Relaxed structures: La3Pt2Cu4

Films of La3Pt2Cu4 were cut with (001) or (110) faces. Each has the bulk's composition, and bare surfaces. Indices refer to the conventional cell of the ordered crystal (C2/m). On the hexagonal axes of the simpler crystal in which Cu and Pt aren't told apart, (001) is of the type {10-11} and (110) is of the type {21-31}. The in-plane lattice was held at the bulk's, and all atoms relaxed.

La3Pt2Cu4 (C2/m), relaxed in PBEsol (VASP):
{"group": "C2/m", "cell": {"a": 10.785, "b": 4.267, "c": 8.453, "beta": 108.97}, "sites": [["Cu", "4i", 0.0433, 0, 0.3864], ["Cu", "4i", 0.2255, 0.5, 0.0518], ["La", "2a", 0, 0, 0], ["La", "4i", 0.1729, 0.5, 0.6598], ["Pt", "4i", 0.1101, 0.5, 0.2722]]}

La3Pt2Cu4 (C2/m), relaxed in BEEF-vdW (VASP):
{"group": "C2/m", "cell": {"a": 11.025, "b": 4.392, "c": 8.661, "beta": 109.63}, "sites": [["Cu", "4i", 0.0427, 0, 0.3857], ["Cu", "4i", 0.2262, 0.5, 0.0524], ["La", "2a", 0, 0, 0], ["La", "4i", 0.1731, 0.5, 0.6591], ["Pt", "4i", 0.1105, 0.5, 0.2727]]}

La3Pt2Cu4 (C2/m), relaxed in WC (SIESTA):
{"group": "C2/m", "cell": {"a": 10.779, "b": 4.283, "c": 8.439, "beta": 107.79}, "sites": [["Cu", "4i", 0.0477, 0, 0.3893], ["Cu", "4i", 0.2249, 0.5, 0.0508], ["La", "2a", 0, 0, 0], ["La", "4i", 0.1707, 0.5, 0.662], ["Pt", "4i", 0.1104, 0.5, 0.2732]]}

The (001) surface of La3Pt2Cu4 (C2/m), 8.0 Å film, relaxed in r2SCAN (VASP):
9
Lattice="5.8959 0.0139 0 -1.5645 3.9863 0 0 0 19.2158" pbc="T T F"
Cu 2.293 3.2 6.627
La -0.734 2.012 6.947
Pt 2.032 0.798 7.393
Cu 0.329 0.129 9.187
La 1.718 2.975 9.608
Cu 4.672 1.834 10.029
Pt 2.969 1.165 11.823
La 4.171 3.937 12.269
Cu 1.143 2.749 12.588

The (001) surface of La3Pt2Cu4 (C2/m), 8.0 Å film, relaxed in PBEsol (VASP):
9
Lattice="5.7995 -0.0159 0 -1.5591 3.9723 0 0 0 19.2158" pbc="T T F"
Cu 2.293 3.192 6.674
La -0.701 2.017 6.984
Pt 2.042 0.802 7.429
Cu 0.327 0.128 9.187
La 1.675 2.95 9.608
Cu 4.583 1.799 10.028
Pt 2.867 1.125 11.787
La 4.051 3.882 12.231
Cu 1.057 2.707 12.541

The (001) surface of La3Pt2Cu4 (C2/m), 8.0 Å film, relaxed in BEEF-vdW (VASP):
9
Lattice="5.9345 -0.0301 0 -1.6048 4.0888 0 0 0 19.2158" pbc="T T F"
Cu 2.334 3.275 6.538
La -0.732 2.072 6.961
Pt 2.089 0.82 7.382
Cu 0.334 0.131 9.188
La 1.707 3.029 9.608
Cu 4.685 1.839 10.028
Pt 2.93 1.15 11.834
La 4.146 3.986 12.255
Cu 1.08 2.783 12.678

The (001) surface of La3Pt2Cu4 (C2/m), 8.0 Å film, relaxed in WC (SIESTA):
9
Lattice="5.7976 -0.0253 0 -1.565 3.9874 0 0 0 19.2158" pbc="T T F"
Cu 2.176 3.155 6.616
La 5.005 1.965 6.997
Pt 2.003 0.786 7.404
Cu 0.323 0.127 9.19
La 1.67 2.956 9.608
Cu 4.581 1.798 10.026
Pt 2.901 1.139 11.812
La 4.132 3.922 12.219
Cu 1.164 2.758 12.599

The (110) surface of La3Pt2Cu4 (C2/m), 7.9 Å film, relaxed in r2SCAN (VASP):
18
Lattice="8.5378 0.056 0 -1.737 5.6346 0 0 0 19.9855" pbc="T T F"
Pt 1.946 0.504 6.862
La 4.722 0.873 6.935
Cu -0.096 1.906 7.193
Cu 3.493 3.543 7.736
Cu 1.144 4.052 7.927
La 6.614 4.226 8.043
Cu 7.172 1.183 9.1
La 1.786 1.444 9.511
Pt 4.83 2.211 9.554
Pt 0.202 4.134 10.432
La 3.246 4.901 10.475
Cu 6.397 5.218 10.885
La 6.956 2.175 11.942
Cu 3.888 2.293 12.059
Cu 1.538 2.802 12.249
Cu 5.128 4.439 12.793
Pt 4.822 0.207 13.124
La 0.31 5.472 13.05

The (110) surface of La3Pt2Cu4 (C2/m), 7.9 Å film, relaxed in PBEsol (VASP):
18
Lattice="8.4525 0.0026 0 -1.7541 5.5278 0 0 0 19.9855" pbc="T T F"
Pt 2.05 0.653 6.923
La 4.798 0.789 6.992
Cu -0.091 1.893 7.212
Cu 3.389 3.278 7.668
Cu 1.11 4.008 7.919
La 6.53 4.134 8.039
Cu 7.141 1.17 9.141
La 1.779 1.403 9.569
Pt 4.811 2.186 9.598
Pt 0.132 3.996 10.387
La 3.163 4.779 10.417
Cu 6.255 5.015 10.845
La 6.865 2.05 11.946
Cu 3.833 2.174 12.067
Cu 1.553 2.904 12.318
Cu 5.034 4.289 12.773
La 0.145 5.393 12.994
Pt 4.647 0.001 13.063

The (110) surface of La3Pt2Cu4 (C2/m), 7.9 Å film, relaxed in BEEF-vdW (VASP):
18
Lattice="8.6616 -0.0409 0 -1.8261 5.6461 0 0 0 19.9855" pbc="T T F"
Pt 2.007 0.537 6.767
La 4.861 0.846 6.908
Cu -0.194 1.846 7.037
Cu 3.597 3.542 7.661
Cu 1.18 4.077 7.874
La 6.718 4.158 8.012
Cu 7.271 1.107 9.095
La 1.818 1.435 9.463
Pt 4.891 2.169 9.578
Pt 0.142 4.11 10.407
La 3.215 4.844 10.523
Cu 6.424 5.131 10.891
La 6.977 2.08 11.973
Cu 3.853 2.202 12.112
Cu 1.436 2.737 12.325
Cu 5.227 4.433 12.948
La 0.172 5.433 13.077
Pt 4.853 0.096 13.218

The (110) surface of La3Pt2Cu4 (C2/m), 7.9 Å film, relaxed in WC (SIESTA):
18
Lattice="8.4392 0.082 0 -1.6991 5.5437 0 0 0 19.9855" pbc="T T F"
Pt 2.088 0.715 6.912
La 4.863 0.827 7.006
Cu -0.068 1.916 7.221
Cu 3.41 3.306 7.663
Cu 1.145 4.064 7.909
La 6.543 4.232 8.019
Cu 7.156 1.268 9.151
La 1.8 1.422 9.57
Pt 4.839 2.273 9.621
Pt 0.155 3.992 10.364
La 3.193 4.843 10.415
Cu 6.277 5.078 10.834
La 6.89 2.115 11.966
Cu 3.849 2.201 12.077
Cu 1.584 2.959 12.323
Cu 5.062 4.349 12.765
La 0.13 5.438 12.979
Pt 2.906 5.549 13.074
